Ta2WMoN4 (Pmm2)

The starting structure is that of WN (P-6m2), with 1/2 of the W replaced by Ta and 1/4 of the W replaced by Mo in one ordered arrangement.

How was it computed?
r2SCAN: meta-GGA DFT (our DFT code), gave the structure
PBEsol: plane-wave DFT (our DFT code), relaxed for itself
MACE-MPA-0: machine-learned potential, relaxed for itself

Computing times, on virtual CPUs of a shared AMD EPYC server
Method | k-points | One run
r2SCAN (our DFT code) | 12×13×4 | 1.8 min on 1 CPU
PBEsol (our DFT code) | 12×13×4 | 75 s on 1 CPU
r2SCAN+rVV10 (VASP) | 12×13×4 | not given
TM (VASP) | 12×13×4 | not given
HSE06 (our DFT code) | 10×11×3 | 89 s on 4 CPUs
MACE-MPA-0 | n/a | under 1 s on 1 CPU
PBEsol+DMFT (w2dynamics) | 12×12×4 | not given
One run is the wall time to compute the 8-atom cell from scratch, at fixed geometry with those k-points, plus any analysis of its bands, orbitals and charges, which differs between methods. DMFT's k-points and times are for primitive cells, which can have fewer atoms, and one run covers its bands and all the iterations of its loop.

The density of states is a broadened average over interpolated bands, and can be 20% or more from the value at the Fermi level itself.

Where are the atoms?
The crystal is orthorhombic (Pmm2). Its primitive cell in POSCAR format:
Ta2WMoN4
1.0
2.8991 0 0
0 2.8688 0
0 0 10.0509
N Mo Ta W
4 1 2 1
Direct
0.5 0 0.0812
0 0 0.3324
0.5 0 0.5833
0 0 0.8358
0.5 0.5 0.251
0 0.5 0.4966
0.5 0.5 0.7521
0 0.5 0.001

What does the calculation predict?
Property | r2SCAN | PBEsol | MACE-MPA-0
Formation energy (eV/atom) | −0.802 | −0.857 | −0.699
Volume per atom (Å³) | 10.45 | 10.30 | 10.38
Bulk modulus (GPa) | n/a | 375 | 430
Density of states at E_F (states/eV per atom) | 0.39 | 0.38 | n/a
Shear modulus (GPa) | n/a | 190 | 161
Debye temperature from elasticity (K) | n/a | 561 | 520
Highest phonon at Γ (cm⁻¹) | n/a | 605 | 559

It has no band gap in r2SCAN, and the states at the Fermi level are mainly Mo d, W d and Ta d. It has none in HSE06 either. Dynamical mean-field theory (PBEsol+DMFT in w2dynamics; U = 3.7 eV and J = 0.53 eV on Mo d; a static U of 6 eV on N p) describes the paramagnet at 600 K. Such results depend on U and J, and some true Mott insulators stay metals. The paramagnet is a Fermi liquid. It has a mass enhancement of 1.1 and no large unscreened d moment.

What is known of its stability?
At 0 K, PBEsol finds an imaginary vibration in a supercell of 400 atoms, which may only come from too few k-points, though PBEsol in the program VASP finds no imaginary vibration at the zone centre.